Relaxed structures from a DFT study of Hf on Si's site in GeSi (F-43m)

They can include metastable forms and reference structures, such as a clean host or a free molecule. Learned potentials proposed many of the starting structures, and made any amorphous part.

A periodic cell (Ge27HfSi26, charge -2), relaxed in DD-RSH-CAM:
54
Lattice="-8.3202 0 8.3202 0 8.3202 8.3202 -8.3202 8.3202 0" pbc="T T T"
Si -4.188 4.169 4.133
Si -6.954 6.959 4.056
Si -9.72 9.728 4.134
Ge -2.8 2.766 5.522
Ge -5.59 5.572 5.485
Ge -8.349 8.278 5.498
Ge -0.065 5.669 5.624
Ge -5.595 11.029 5.566
Si -6.9 4.157 6.917
Si -9.726 6.903 6.906
Si -4.188 6.96 6.876
Si -12.497 9.722 6.922
Si -6.986 9.681 6.903
Si -9.738 12.486 6.921
Ge -8.337 5.503 8.302
Ge -2.72 5.658 8.279
Ge -11.131 8.271 8.288
Ge -5.571 8.311 8.301
Ge -13.978 10.98 8.332
Ge -2.726 11.041 8.322
Ge -8.344 11.075 8.288
Ge -16.315 8.472 8.638
Si -9.722 9.672 9.647
Si -12.339 12.487 9.59
Si -9.724 4.162 9.743
Si -6.963 6.918 9.682
Si -12.574 6.96 9.687
Si -4.161 9.686 9.699
Si -6.954 12.473 9.681
Si -9.625 15.314 9.685
Ge -14.303 8.332 10.652
Ge -16.618 11 10.988
Hf -13.987 11.001 10.978
Ge -5.587 5.518 11.079
Ge -11.154 5.573 11.056
Ge -8.337 8.309 11.075
Ge -11.041 11.001 11.061
Ge -5.569 11.07 11.072
Ge -8.367 13.812 11.098
Ge -11.095 16.599 11.087
Si -12.552 9.469 12.362
Si -9.772 6.969 12.46
Si -6.938 9.684 12.483
Si -9.714 12.393 12.485
Si -12.488 15.203 12.468
Si -15.397 12.522 12.62
Ge -11.104 13.788 13.85
Ge -11.064 8.393 13.91
Ge -8.318 11.04 13.915
Ge -13.868 16.596 13.868
Si -12.472 12.39 15.235
Si -15.269 15.309 15.338
Si -9.561 9.589 15.402
Ge -13.852 13.81 16.592

A periodic cell (Ge27HfSi26, charge -4), relaxed in DD-RSH-CAM:
54
Lattice="-8.3202 0 8.3202 0 8.3202 8.3202 -8.3202 8.3202 0" pbc="T T T"
Ge -5.524 2.865 2.798
Ge -8.331 5.562 2.833
Ge -2.824 0.061 2.885
Si -4.098 4.23 4.219
Si -6.868 6.953 4.165
Si -9.684 9.796 4.178
Ge -8.314 8.319 5.535
Ge -13.747 8.381 5.499
Ge -8.265 2.815 5.568
Ge -11.082 5.535 5.556
Ge -5.493 5.613 5.611
Ge -11.007 11.159 5.628
Si -6.932 9.745 6.922
Si -6.821 4.158 6.968
Si -9.677 6.928 6.955
Si -4.075 7.016 6.973
Si -12.45 9.797 6.955
Si -9.655 12.646 6.976
Ge -0.787 7.325 7.517
Ge -8.301 5.491 8.336
Ge -13.802 5.562 8.309
Ge -11.094 8.317 8.322
Ge -5.543 8.347 8.331
Ge -8.318 11.14 8.319
Ge -11.083 2.822 8.373
Ge -14.058 10.86 8.409
Ge -11.083 13.923 8.462
Hf -15.949 8.909 9
Si -12.599 12.406 9.635
Si -6.931 6.942 9.707
Si -9.712 9.744 9.708
Si -4.17 9.764 9.738
Si -6.932 12.56 9.705
Si -9.674 4.16 9.814
Si -12.468 6.955 9.768
Si -9.638 15.441 9.879
Ge -14.037 8.373 10.918
Ge -16.553 10.86 10.888
Ge -11.027 5.616 11.146
Ge -8.304 8.346 11.099
Ge -11.166 11.089 11.088
Ge -13.878 13.817 11.081
Si -12.534 9.613 12.428
Si -15.324 12.402 12.353
Si -6.899 9.76 12.477
Si -9.719 12.448 12.485
Si -12.486 15.24 12.472
Si -9.662 7.016 12.567
Ge -13.872 11.092 13.791
Ge -16.49 13.919 13.869
Ge -10.99 8.513 13.968
Si -12.475 12.451 15.237
Si -15.072 15.432 15.316
Si -9.428 9.859 15.545

A periodic cell (Ge27HfSi26, charge -3, net moment 1 μB), relaxed in DD-RSH-CAM:
54
Lattice="-8.3202 0 8.3202 0 8.3202 8.3202 -8.3202 8.3202 0" pbc="T T T"
Ge -5.52 2.858 2.802
Ge -8.316 5.564 2.835
Ge -11.135 8.382 2.891
Si -4.099 4.221 4.219
Si -6.866 6.958 4.172
Si -9.678 9.793 4.187
Ge -8.312 8.32 5.543
Ge -13.74 8.382 5.506
Ge -8.26 2.819 5.575
Ge -11.076 5.54 5.561
Ge -5.503 5.596 5.605
Ge -11.008 11.161 5.627
Si -6.928 9.74 6.929
Si -6.824 4.156 6.987
Si -9.674 6.929 6.96
Si -4.091 6.994 6.978
Si -12.443 9.795 6.961
Si -9.651 12.629 6.983
Ge -0.8 7.37 7.509
Ge -8.292 5.506 8.345
Ge -13.802 5.565 8.323
Ge -11.087 8.32 8.325
Ge -5.538 8.35 8.336
Ge -8.31 11.135 8.326
Ge -11.074 2.823 8.377
Ge -14.034 10.866 8.418
Ge -11.076 13.924 8.465
Hf -15.948 8.951 9.002
Si -12.59 12.414 9.647
Si -6.922 6.948 9.716
Si -9.705 9.741 9.711
Si -4.161 9.756 9.745
Si -6.925 12.55 9.712
Si -9.654 4.157 9.81
Si -12.462 6.961 9.77
Si -9.639 15.441 9.885
Ge -14.027 8.381 10.929
Ge -16.544 10.867 10.915
Ge -11.033 5.598 11.134
Ge -8.299 8.35 11.102
Ge -11.146 11.099 11.083
Ge -13.872 13.823 11.087
Si -12.553 9.656 12.407
Si -15.312 12.41 12.364
Si -9.658 6.994 12.547
Si -6.893 9.754 12.485
Si -9.713 12.457 12.487
Si -12.48 15.239 12.477
Ge -13.876 11.101 13.81
Ge -11.062 8.448 13.896
Ge -16.49 13.921 13.877
Si -12.473 12.46 15.244
Si -15.068 15.434 15.313
Si -9.583 9.803 15.384

A periodic cell (Ge27HfSi26, charge -2), relaxed in DD-RSH-CAM:
54
Lattice="-8.3202 0 8.3202 0 8.3202 8.3202 -8.3202 8.3202 0" pbc="T T T"
Ge -8.345 10.975 2.682
Si -4.184 4.171 4.134
Si -6.96 6.938 4.067
Si -9.747 9.705 4.128
Ge -2.802 2.76 5.514
Ge -5.58 5.574 5.49
Ge -8.355 8.281 5.495
Ge -5.563 11.01 5.545
Ge -8.319 2.729 5.588
Ge -0.022 5.63 5.617
Si -6.901 4.174 6.916
Si -9.73 6.913 6.912
Si -4.168 6.941 6.895
Si -12.507 9.716 6.902
Si -6.979 9.674 6.9
Si -9.717 12.459 6.902
Ge -5.644 2.668 8.3
Ge -8.339 5.516 8.303
Ge -2.691 5.624 8.279
Ge -11.142 8.286 8.291
Ge -5.563 8.31 8.296
Ge -2.73 11.048 8.321
Ge -8.341 11.066 8.3
Ge -5.55 13.816 8.265
Ge -16.316 8.503 8.651
Si -12.418 12.544 9.588
Si -9.718 4.167 9.74
Si -12.562 6.936 9.684
Si -6.972 6.937 9.674
Si -9.741 9.682 9.668
Si -4.162 9.69 9.698
Si -6.954 12.47 9.685
Si -9.622 15.322 9.668
Ge -14.224 8.323 10.728
Hf -14.023 10.966 10.937
Ge -11.141 5.569 11.06
Ge -5.574 5.573 11.051
Ge -8.347 8.314 11.081
Ge -11.106 11.019 11.075
Ge -5.564 11.075 11.074
Ge -8.377 13.814 11.087
Ge -11.106 16.582 11.076
Si -12.521 9.467 12.44
Si -9.743 6.943 12.473
Si -6.939 9.691 12.479
Si -9.729 12.402 12.48
Si -15.384 12.518 12.542
Si -12.492 15.208 12.473
Ge -11.023 8.363 13.94
Ge -11.107 13.806 13.854
Ge -13.884 16.59 13.864
Si -12.478 12.404 15.233
Si -15.292 15.325 15.345
Si -9.55 9.605 15.409

A periodic cell (Ge27HfSi26, charge +1, atomic moments summing to 0.5 μB), relaxed in r2SCAN:
54
Lattice="-8.3202 0 8.3202 0 8.3202 8.3202 -8.3202 8.3202 0" pbc="T T T"
Ge -8.17 8.234 0.142
Ge -2.828 5.596 2.811
Ge -8.245 11.002 2.883
Si -6.949 6.951 4.109
Si -4.15 4.122 4.154
Si -9.71 9.677 4.183
Ge -5.495 5.597 5.476
Ge -2.811 8.278 5.495
Ge -11.074 11.075 5.55
Ge -5.537 11.054 5.541
Ge -13.857 8.292 5.564
Ge -8.307 8.287 5.556
Ge -8.308 13.84 5.575
Si -6.838 4.175 6.879
Si -9.709 6.894 6.913
Si -12.44 9.681 6.919
Si -6.918 9.68 6.933
Si -9.687 12.45 6.945
Si -4.134 6.914 6.952
Ge -8.313 5.535 8.317
Ge -11.066 8.286 8.317
Ge -5.533 8.292 8.32
Ge -8.3 11.055 8.324
Ge -2.781 11.059 8.311
Ge -11.055 13.844 8.323
Ge -5.53 13.821 8.31
Ge -13.741 11.002 8.387
Hf -7.975 2.501 8.643
Si -6.91 6.911 9.715
Si -12.512 6.95 9.674
Si -9.689 9.68 9.705
Si -4.146 9.674 9.717
Si -12.44 12.484 9.705
Si -6.92 12.458 9.701
Si -9.688 15.227 9.704
Si -9.752 4.17 9.784
Ge -13.911 8.341 11.033
Ge -8.305 8.292 11.094
Ge -11.081 11.054 11.089
Ge -5.538 11.067 11.086
Ge -13.857 13.828 11.091
Ge -8.313 13.82 11.094
Ge -11.071 16.606 11.094
Si -12.508 9.685 12.435
Si -9.673 6.913 12.493
Si -6.905 9.676 12.478
Si -15.245 12.485 12.507
Si -9.707 12.452 12.481
Si -12.489 15.248 12.466
Ge -11.099 13.845 13.839
Ge -8.31 11.057 13.852
Si -9.702 9.573 15.248
Si -12.464 12.459 15.228
Si -15.248 15.227 15.259
